KLu2TaO6 (C2/m)

KLu2TaO6 was built from KLa2NbO6 (C2/m) by replacing La by Y, then replacing Y by Lu, then replacing Nb by Ta.

How was it computed?
We optimised the atoms and lattice with plane-wave r2SCAN, keeping the symmetry. For comparison we relaxed it with the hybrid HSE06 and PBEsol.

Computing times, on virtual CPUs of a shared AMD EPYC server
Method | k-points | One run
r2SCAN | 4×4×3 | 95 s on 1 CPU
PBEsol | 4×4×3 | 45 s on 1 CPU
r2SCAN+D3(BJ) | 4×4×3 | 1.7 min on 2 CPUs
PBE0+SOC | 3×3×2 | 2.4 min on 8 CPUs
HSE06 | 3×3×2 | 65 s on 2 CPUs
One run is the wall time to compute the 20-atom cell from scratch, at fixed geometry with those k-points, plus any analysis of its bands, orbitals and charges, which differs between methods. Semilocal runs correct the energies, forces and stresses of PBE0+SOC and HSE06 for a coarse k-mesh, and a single run's time leaves them out.

The HSE06 k-mesh is coarse, which can put its gap about 0.05 eV off.

What does the calculation predict?
Property | Method and value
Band gap (eV) | r2SCAN gives 4.34, HSE06 gives 5.55, PBEsol gives 3.79
Formation energy (eV/atom) | r2SCAN gives −3.326, HSE06 gives −3.153, PBEsol gives −3.104
Volume per atom (Å³) | r2SCAN gives 13.44, HSE06 gives 13.57, PBEsol gives 13.28
Mean static permittivity | r2SCAN gives 15.8, PBEsol gives 16.6
Bulk modulus (GPa) | PBEsol gives 119

In r2SCAN the gap is indirect; the valence edge is mainly O p; the conduction edge is mainly Lu d and Ta d.

What is known of its stability?
At 0 K, r2SCAN finds no imaginary vibration at the zone centre, though HSE06 finds it unstable against strain.

Where are the atoms?
data_KLu2TaO6
_symmetry_space_group_name_H-M 'C2/m'
_symmetry_Int_Tables_number 12
_cell_length_a 12.153
_cell_length_b 5.497
_cell_length_c 8.364
_cell_angle_alpha 90
_cell_angle_beta 105.84
_cell_angle_gamma 90
loop_
_atom_site_label
_atom_site_fract_x
_atom_site_fract_y
_atom_site_fract_z
O1 0 0.2485 0
O2 0.3319 0 0.5136
O3 0.452 0.2384 0.2839
O4 0.2288 0.2404 0.1644
K1 0.1158 0 0.4749
Ta1 0.339 0 0.2959
Lu1 0.8753 0 0.0669
Lu2 0.5854 0 0.1975